Computed properties of Zn2Hg3SeTe4 (Immm)

Zn2Hg3SeTe4 was derived from Pb2Cd3SeTe4 (Immm; itself made from CdTe by substitution) by replacing Cd by Hg, then replacing Pb by Zn.

Method
Structure relaxed by r2SCAN in the program VASP. Also run on that structure: the hybrid HSE06 (VASP). Relaxed separately: PBEsol (VASP) and the machine-learned potential PET-OMat-S.

Computing times, on virtual CPUs of a shared Intel Xeon server
Method | k-points | One run
r2SCAN (VASP) | 8×8×8 | not given
r2SCAN (GPAW) | 8×8×8 | 2.2 h on 8 CPUs
PBEsol (VASP) | 8×8×8 | not given
HSE06 (VASP) | 8×8×8 | not given
PET-OMat-S | n/a | under 1 s on 1 CPU
One run is the wall time to compute the 10-atom cell from scratch, at fixed geometry with those k-points, plus any analysis of its bands, orbitals and charges, which differs between methods. HSE06 (VASP) takes its exact exchange from every second k-point along each axis.

A machine-learned potential finds that this structure, once disturbed, distorts and gains at least 112 meV per atom. HSE06 tends to make a metal's bands too wide and its moments too large, so a GGA is often nearer to measurement. The density of states is a broadened average over interpolated bands, and can be 20% or more from the value at the Fermi level itself.

Structure
The crystal is orthorhombic (Immm). Its primitive cell in extended XYZ format, in Å:
10
Lattice="-4.1134 0 0 0 5.8452 0 2.0567 -2.9226 -10.6196" pbc="T T T"
Se 0 2.923 0
Hg 0 0 0
Hg -2.057 2.923 -6.229
Hg 0 0 -4.391
Te 0 2.923 -8.569
Te -2.057 0 -6.702
Te 0 2.923 -3.918
Te -2.057 0 -2.05
Zn -2.057 2.923 -1.84
Zn 0 0 -8.779

Properties
Formation energy (eV/atom): r2SCAN gives −0.128, PBEsol gives −0.107, PET-OMat-S gives −0.073
Volume per atom (Å³): r2SCAN gives 25.53, PBEsol gives 24.55, PET-OMat-S gives 26.25
Density of states at E_F (states/eV per atom): r2SCAN gives 0.43, HSE06 gives 0.30, PBEsol gives 0.46

It has no band gap in r2SCAN. It has none in HSE06 either.

Stability
At 0 K, PET-OMat-S finds it unstable, with imaginary vibration at the zone centre (down to 93i cm⁻¹).